Crystal record: CaLa2Nb2O9 (I4/mmm)

This crystal was built from BaBi2Nb2O9 (I4/mmm) by replacing Bi by La, then replacing Ba by Ca.

We optimised the atoms and lattice with plane-wave HSE06 in VASP, keeping the symmetry. We then ran rMS-RPBEl (VASP) on the result. For comparison we relaxed it with r2SCAN (VASP) and the machine-learned potential MACE-MPA-0.

Computing times, on virtual CPUs of a shared Intel Xeon server
Method | k-points | One run
HSE06 (VASP) | 3×3×3 | 8.6 min on 16 CPUs
r2SCAN (VASP) | 6×6×6 | 4 min on 4 CPUs
rMS-RPBEl (VASP) | 6×6×6 | 5.8 min on 2 CPUs
LAK (VASP) | 6×6×6 | 11 min on 2 CPUs
PBE0 (VASP) | 3×3×3 | 5.3 min on 16 CPUs
MACE-MPA-0 | n/a | under 1 s on 1 CPU
One run is the wall time to compute the 14-atom cell from scratch, at fixed geometry with those k-points, plus any analysis of its bands, orbitals and charges, which differs between methods. Semilocal runs correct the energies, forces and stresses of HSE06 (VASP) for a coarse k-mesh, and a single run's time leaves them out.

A machine-learned potential finds that this structure, once disturbed, distorts and gains at least 42 meV per atom. rMS-RPBEl is a regularised meta-GGA “made simple”, meant for molecules on metals. rMS-RPBEl typically makes a semiconductor's gap 0.8 eV too narrow. The HSE06 k-mesh is coarse, which can put its gap about 0.1 eV off.

The crystal is tetragonal, I4/mmm (No. 139), with a = 3.919 Å, c = 25.067 Å. Its sites are O 2b (0, 0, 1/2), 4d (0, 1/2, 1/4), 4e (0, 0, 0.3440), 8g (0, 1/2, 0.0736); Nb 4e (0, 0, 0.4178); Ca 2a (0, 0, 0); La 4e (0, 0, 0.1994). La has 4 O at 2.33 Å; Nb has 6 O at 1.85 to 2.06 Å.

Property | HSE06 | r2SCAN | MACE-MPA-0 | rMS-RPBEl
Band gap (eV) | 2.98 | 1.97 | n/a | 1.81
Formation energy (eV/atom) | −3.221 | −3.378 | −3.146 | n/a
Volume per atom (Å³) | 13.75 | 13.80 | 14.36 | n/a
Harmonic-mean electron mass (m_e) | n/a | 0.453 | n/a | 0.430

In HSE06 the gap is indirect; the conduction edge is mainly Nb d. PBE0 typically makes a semiconductor's gap 0.5 eV too wide. The hybrid PBE0 in the program VASP disagrees on the band gap, giving 3.79 eV.

At 0 K, MACE-MPA-0 finds it unstable against strain.